Crystal record: Sr3Ag2Zn2P4 (P-3m1)

The starting structure is a calculated one, made by putting other elements into a structure from the Materials Project or the Crystallography Open Database and relaxing it with the learned potential PET-OMat.

r2SCAN: meta-GGA DFT (VASP), gave the structure
PBEsol: plane-wave DFT (VASP), relaxed for itself
PET-OMat-S: machine-learned potential, relaxed for itself
TM: meta-GGA DFT (VASP), at the r2SCAN geometry

Computing times, on virtual CPUs of a shared Intel Xeon server
Method | k-points | One run
r2SCAN (VASP) | 8×8×2 | not given
r2SCAN (GPAW) | 8×8×2 | 25 min on 8 CPUs
PBEsol (VASP) | 8×8×2 | not given
TM (VASP) | 8×8×2 | not given
LAK (VASP) | 8×8×2 | not given
HSE06 (VASP) | 8×8×2 | not given
PET-OMat-S | n/a | under 1 s on 1 CPU
One run is the wall time to compute the 11-atom cell from scratch, at fixed geometry with those k-points, plus any analysis of its bands, orbitals and charges, which differs between methods. HSE06 (VASP) takes its exact exchange from every second k-point along each axis.

The formation energy's elemental references include orthorhombic P. TM is Tao and Mo's meta-GGA, which comes from an expansion of the density matrix. The density of states is a broadened average over interpolated bands, and can be 20% or more from the value at the Fermi level itself.

Trigonal, P-3m1 (No. 164), with a = 4.290 Å, c = 15.390 Å
P 2d (1/3, 2/3, 0.3988), 2d (2/3, 1/3, 0.1375)
Zn 2d (2/3, 1/3, 0.4416)
Sr 1a (0, 0, 0), 2c (0, 0, 0.2763)
Ag 2d (1/3, 2/3, 0.1388)

At 0 K, PET-OMat-S finds no imaginary vibration in a supercell of 44 atoms.

Formation energy (eV/atom): r2SCAN gives −0.833, PBEsol gives −0.727, PET-OMat-S gives −0.715
Volume per atom (Å³): r2SCAN gives 22.29, PBEsol gives 21.59, PET-OMat-S gives 22.73
Bulk modulus (GPa): PET-OMat-S gives 58
Density of states within 0.4 eV of E_F (states/eV per atom): r2SCAN gives 0.06, PBEsol gives 0.12, TM gives 0.10

It has no band gap in r2SCAN. It has none in HSE06 either.